VPbGe (P3112)

This crystal was built from VSi2 (P6422) by replacing 50% of the Si by Ge in an ordered pattern, then replacing Si by Pb.

The geometry is from PBEsol (VASP, 500 eV cutoff) under symmetry constraints. Single-point runs followed with r2SCAN (GPAW) and MS1 (VASP). Values from the machine-learned potential PET-OMat-S follow a separate relaxation.

Computing times, on virtual CPUs of a shared AMD EPYC server
Method | k-points | One run
PBEsol (VASP) | 8×8×5 | not given
r2SCAN (GPAW) | 8×8×5 | 7.1 min on 8 CPUs
MS1 (VASP) | 8×8×5 | not given
PET-OMat-S | n/a | under 1 s on 1 CPU
One run is the wall time to compute the 9-atom cell from scratch, at fixed geometry with those k-points, plus any analysis of its bands, orbitals and charges, which differs between methods.

MS1 is a meta-GGA “made simple”, with one fitted parameter. The density of states is a broadened average over interpolated bands, and can be 20% or more from the value at the Fermi level itself. The spins were started parallel, and another order may lie lower.

The crystal is trigonal, P3112 (No. 151), with a = 5.171 Å, c = 7.010 Å. Its sites are Pb 3a (0.6620, 0.8310, 0); Ge 3a (0.3523, 0.1761, 0); V 3a (0.9690, 0.4845, 0).

Property | Method and value
Formation energy (eV/atom) | PBEsol gives 0.267, PET-OMat-S gives 0.341
Spin moment per atom (μB) | PBEsol gives 0.12, r2SCAN gives 0.33, MS1 gives 0.33
Volume per atom (Å³) | PBEsol gives 18.04, PET-OMat-S gives 19.46
Bulk modulus (GPa) | PET-OMat-S gives 51
Density of states at E_F (states/eV per atom) | PBEsol gives 0.74, r2SCAN gives 0.41, MS1 gives 0.35

It has no band gap in PBEsol, and the states at the Fermi level are mainly V d.

At 0 K, PET-OMat-S finds no imaginary vibration in a supercell of 72 atoms. In PBEsol it is unstable against its elements.